Cubic RuIr7 from first principles

RuIr7 was derived from RuPt7 (Fm-3m) by replacing Pt by Ir.

Our DFT code relaxed the cell in r2SCAN, with our DFT code's soft PAW datasets, plane waves to 500 eV, Gaussian smearing of 0.1 eV. A copy was also relaxed with the hybrid HSE06 (our DFT code) and PBEsol (our DFT code).

Computing times, on virtual CPUs of a shared Intel Xeon server
Method | k-points | One run
r2SCAN (our DFT code) | 9×9×9 | 57 s on 1 CPU
PBEsol (our DFT code) | 9×9×9 | 39 s on 1 CPU
TM (VASP) | 9×9×9 | not given
revTPSS (VASP) | 9×9×9 | not given
HSE06 (our DFT code) | 7×7×7 | 77 s on 6 CPUs
PBEsol+DMFT (w2dynamics) | 12×12×12 | not given
One run is the wall time to compute the 8-atom cell from scratch, at fixed geometry with those k-points, plus any analysis of its bands, orbitals and charges, which differs between methods. DMFT's k-points and times are for primitive cells, which can have fewer atoms, and one run covers its bands and all the iterations of its loop.

The resistivity is only the part that phonons cause in a perfect, ordered crystal, by the Boltzmann equation with harmonic phonons and no thermal expansion. In tests, half of 74 compounds measured 1.1 to 2 times r2SCAN's value, or 1.2 to 2.1 times PBEsol's, in part from their defects. A quarter measured more, carbides often several times as much, and a few about a third less than was computed. Spin-orbit coupling is left out, and can matter with Ir: in tests with Ta, W, Re, Ir and Pt, leaving it out put the resistivity 4 to 36% low. HSE06 tends to make a metal's bands too wide and its moments too large, so a GGA is often nearer to measurement. The density of states is a broadened average over interpolated bands, and can be 20% or more from the value at the Fermi level itself.

The crystal is cubic (Fm-3m). Its primitive cell in POSCAR format:
RuIr7
1.0
0 3.8353 3.8353
3.8353 0 3.8353
3.8353 3.8353 0
Ru Ir
1 7
Direct
0 0 0
0.5 0.5 0.5
0.5 0 0
0.5 0 0.5
0 0.5 0.5
0 0.5 0
0.5 0.5 0
0 0 0.5

Property | r2SCAN | HSE06 | PBEsol
Formation energy (eV/atom) | −0.021 | −0.005 | −0.020
Volume per atom (Å³) | 14.10 | 13.89 | 13.95
Resistivity from phonons at 300 K (mean over directions), in μΩ cm | 5.52 | n/a | 5.06
Bulk modulus (GPa) | n/a | n/a | 384
Density of states at E_F (states/eV per atom) | 0.83 | 0.73 | 0.85
Shear modulus (GPa) | n/a | n/a | 248

It has no band gap in r2SCAN, and the states at the Fermi level are mainly Ir d. It has none in HSE06 either. Dynamical mean-field theory (PBEsol+DMFT in w2dynamics; U = 4.7 eV and J = 0.62 eV on Ru d) describes the paramagnet at 600 K. Such results depend on U and J. The paramagnet is a Fermi liquid. It has a mass enhancement of 1.0 and no large unscreened d moment.

At 0 K, r2SCAN finds no imaginary vibration in a supercell of 64 atoms.